Relaxed structures: La2TiZnAs2O2

In La2TiZnAs2O2, a fraction x of the As atoms was replaced by Bi. Every composition used one cell of 16 atoms with 4 of these sites, and the atoms and the lattice relaxed.

La4Ti2Zn2BiAs3O4 (Fmm2), relaxed in PBEsol:
{"group": "Fmm2", "cell": {"a": 8.165, "b": 8.176, "c": 18.566}, "sites": [["As", "4a", 0, 0, 0.8331], ["As", "8b", 0.25, 0.25, 0.1628], ["Bi", "4a", 0, 0, 0.3415], ["La", "4a", 0, 0, 0.0673], ["La", "4a", 0, 0, 0.5673], ["La", "8b", 0.25, 0.25, 0.439], ["O", "8c", 0, 0.2492, 0.0024], ["O", "8d", 0.2498, 0, 0.0038], ["Ti", "8c", 0, 0.2378, 0.7438], ["Zn", "8d", 0.2478, 0, 0.7436]]}

La2TiZnBiAsO2 (I212121), relaxed in PBEsol:
{"group": "I2_12_12_1", "cell": {"a": 5.825, "b": 5.86, "c": 18.881}, "sites": [["As", "4c", 0, 0.25, 0.4147], ["Bi", "4c", 0, 0.25, 0.9065], ["La", "4c", 0, 0.25, 0.1881], ["La", "4c", 0, 0.25, 0.688], ["O", "4a", 0.2486, 0.5, 0.25], ["O", "4a", 0.2495, 0, 0.25], ["Ti", "4b", 0.25, 0.4752, 0.5], ["Zn", "4b", 0.25, 0.0065, 0.5]]}

La4Ti2Zn2Bi3AsO4 (Fmm2), unstable to distortion according to a learned potential, relaxed in PBEsol:
{"group": "Fmm2", "cell": {"a": 8.295, "b": 8.311, "c": 19.388}, "sites": [["As", "4a", 0, 0, 0.6621], ["Bi", "4a", 0, 0, 0.1549], ["Bi", "8b", 0.25, 0.25, 0.342], ["La", "4a", 0, 0, 0.4429], ["La", "4a", 0, 0, 0.943], ["La", "8b", 0.25, 0.25, 0.0625], ["O", "8c", 0, 0.2497, 0.5034], ["O", "8d", 0.2494, 0, 0.5023], ["Ti", "8d", 0.2366, 0, 0.7439], ["Zn", "8c", 0, 0.2463, 0.7444]]}

La2TiZnBi2O2 (P-4m2), relaxed in r2SCAN:
{"group": "P-4m2", "cell": {"a": 4.219, "c": 10.061}, "sites": [["Bi", "2g", 0, 0.5, 0.1857], ["La", "2g", 0, 0.5, 0.6148], ["O", "1c", 0.5, 0.5, 0.5], ["O", "1d", 0, 0, 0.5], ["Ti", "1a", 0, 0, 0], ["Zn", "1b", 0.5, 0.5, 0]]}

La2TiZnBi2O2 (P-4m2), relaxed in PBEsol:
{"group": "P-4m2", "cell": {"a": 4.169, "c": 9.942}, "sites": [["Bi", "2g", 0, 0.5, 0.1885], ["La", "2g", 0, 0.5, 0.6157], ["O", "1c", 0.5, 0.5, 0.5], ["O", "1d", 0, 0, 0.5], ["Ti", "1a", 0, 0, 0], ["Zn", "1b", 0.5, 0.5, 0]]}
